Relaxed structures: Y6C2PS3

Films of Y6C2PS3 with (010) faces were cut to different thicknesses. Each has the bulk's composition, and bare surfaces. Indices refer to the conventional cell of the ordered crystal (C2/m). On the hexagonal axes of the simpler crystal in which C and P aren't told apart, (010) is of the type {11-20}. The in-plane lattice was held at the bulk's, and all atoms relaxed.

Y6C2PS3 (C2/m), relaxed in PBEsol:
{"group": "C2/m", "cell": {"a": 6.529, "b": 11.298, "c": 6.664, "beta": 109.12}, "sites": [["C", "4g", 0, 0.3327, 0], ["P", "2a", 0, 0, 0], ["S", "2d", 0, 0.5, 0.5], ["S", "4h", 0, 0.1609, 0.5], ["Y", "4i", 0.219, 0.5, 0.2204], ["Y", "8j", 0.2484, 0.3224, 0.7779]]}

Y6C2PS3 (C2/m), relaxed in r2SCAN+SOC:
{"group": "C2/m", "cell": {"a": 6.603, "b": 11.43, "c": 6.754, "beta": 109.08}, "sites": [["C", "4g", 0, 0.3328, 0], ["P", "2a", 0, 0, 0], ["S", "2d", 0, 0.5, 0.5], ["S", "4h", 0, 0.1618, 0.5], ["Y", "4i", 0.218, 0.5, 0.2192], ["Y", "8j", 0.2488, 0.3221, 0.7799]]}

The (010) surface of Y6C2PS3 (C2/m), 5.6 Å film, relaxed in r2SCAN:
12
Lattice="6.754 0.005 0 -2.163 6.2385 0 0 0 17.0124" pbc="T T F"
S 2.295 3.122 6.478
Y 4.9 1.318 6.596
Y -0.309 4.925 6.596
C 0 0 6.907
S 3.377 0.002 8.506
Y 1.091 1.514 8.506
P -1.082 3.119 8.506
Y 3.5 4.73 8.506
C 0 0 10.105
Y 4.9 1.318 10.416
Y -0.309 4.925 10.416
S 2.295 3.122 10.534

The (010) surface of Y6C2PS3 (C2/m), 5.6 Å film, relaxed in PBEsol:
12
Lattice="6.664 0 0 -2.1387 6.1686 0 0 0 17.0124" pbc="T T F"
S 2.263 3.084 6.498
Y 4.793 1.32 6.621
Y -0.268 4.848 6.621
C 0 0 6.917
S 3.332 0 8.506
Y 1.073 1.485 8.506
P -1.069 3.084 8.506
Y 3.452 4.684 8.506
C 0 0 10.095
Y 4.793 1.32 10.391
Y -0.268 4.848 10.391
S 2.263 3.084 10.514

The (010) surface of Y6C2PS3 (C2/m), 5.6 Å film, relaxed in r2SCAN+SOC:
12
Lattice="6.7539 0.0049 0 -2.163 6.2385 0 0 0 17.0124" pbc="T T F"
S 2.295 3.122 6.479
Y 4.9 1.318 6.596
Y -0.309 4.925 6.596
C 0 0 6.907
S 3.377 0.002 8.506
Y 1.091 1.514 8.506
P -1.082 3.119 8.506
Y 3.5 4.73 8.506
C 0 0 10.105
Y 4.9 1.318 10.416
Y -0.309 4.925 10.416
S 2.295 3.122 10.534

The (010) surface of Y6C2PS3 (C2/m), 11.3 Å film, relaxed in r2SCAN:
24
Lattice="6.754 0.005 0 -2.163 6.2385 0 0 0 22.6614" pbc="T T F"
S 2.295 3.122 6.466
Y 4.864 1.317 6.59
Y -0.273 4.927 6.59
C 0 0 6.936
S 3.377 0.002 8.435
Y 1.064 1.465 8.416
P -1.082 3.119 8.373
Y 3.527 4.779 8.416
S 2.295 3.122 10.358
C 0 0 10.503
Y 4.749 1.567 10.53
Y -0.158 4.676 10.53
Y 0.923 1.557 12.131
Y 3.668 4.687 12.131
C -1.082 3.119 12.159
S 3.377 0.002 12.303
Y 4.609 1.659 14.245
S 2.295 3.122 14.226
Y -0.018 4.584 14.245
P 0 0 14.288
C -1.082 3.119 15.726
Y 0.809 1.807 16.071
Y 3.782 4.436 16.071
S 3.377 0.002 16.196

The (010) surface of Y6C2PS3 (C2/m), 11.3 Å film, relaxed in PBEsol:
24
Lattice="6.664 0 0 -2.1387 6.1686 0 0 0 22.6614" pbc="T T F"
S 2.263 3.084 6.518
Y 4.768 1.31 6.653
Y -0.243 4.859 6.653
C 0 0 6.978
P -1.069 3.084 8.418
S 3.332 0 8.492
Y 1.049 1.443 8.464
Y 3.476 4.726 8.464
S 2.263 3.084 10.36
C 0 0 10.496
Y 4.669 1.543 10.536
Y -0.143 4.626 10.536
Y 0.926 1.541 12.126
Y 3.599 4.627 12.126
C -1.069 3.084 12.165
S 3.332 0 12.301
P 0 0 14.244
Y 4.545 1.641 14.197
S 2.263 3.084 14.17
Y -0.02 4.527 14.197
C -1.069 3.084 15.684
Y 0.827 1.774 16.008
Y 3.699 4.394 16.008
S 3.332 0 16.143

The (010) surface of Y6C2PS3 (C2/m), 11.3 Å film, relaxed in r2SCAN+SOC:
24
Lattice="6.7539 0.0049 0 -2.163 6.2385 0 0 0 22.6614" pbc="T T F"
S 2.295 3.122 6.466
Y 4.864 1.317 6.59
Y -0.273 4.927 6.59
C 0 0 6.936
S 3.377 0.002 8.435
Y 1.064 1.465 8.417
P -1.082 3.119 8.374
Y 3.527 4.779 8.417
S 2.295 3.122 10.358
C 0 0 10.502
Y 4.749 1.567 10.53
Y -0.158 4.676 10.53
Y 0.923 1.557 12.131
Y 3.667 4.687 12.131
C -1.082 3.119 12.159
S 3.377 0.002 12.303
Y 4.609 1.66 14.244
S 2.295 3.122 14.226
Y -0.018 4.584 14.244
P 0 0 14.288
C -1.082 3.119 15.725
Y 0.808 1.807 16.071
Y 3.783 4.436 16.071
S 3.377 0.002 16.196
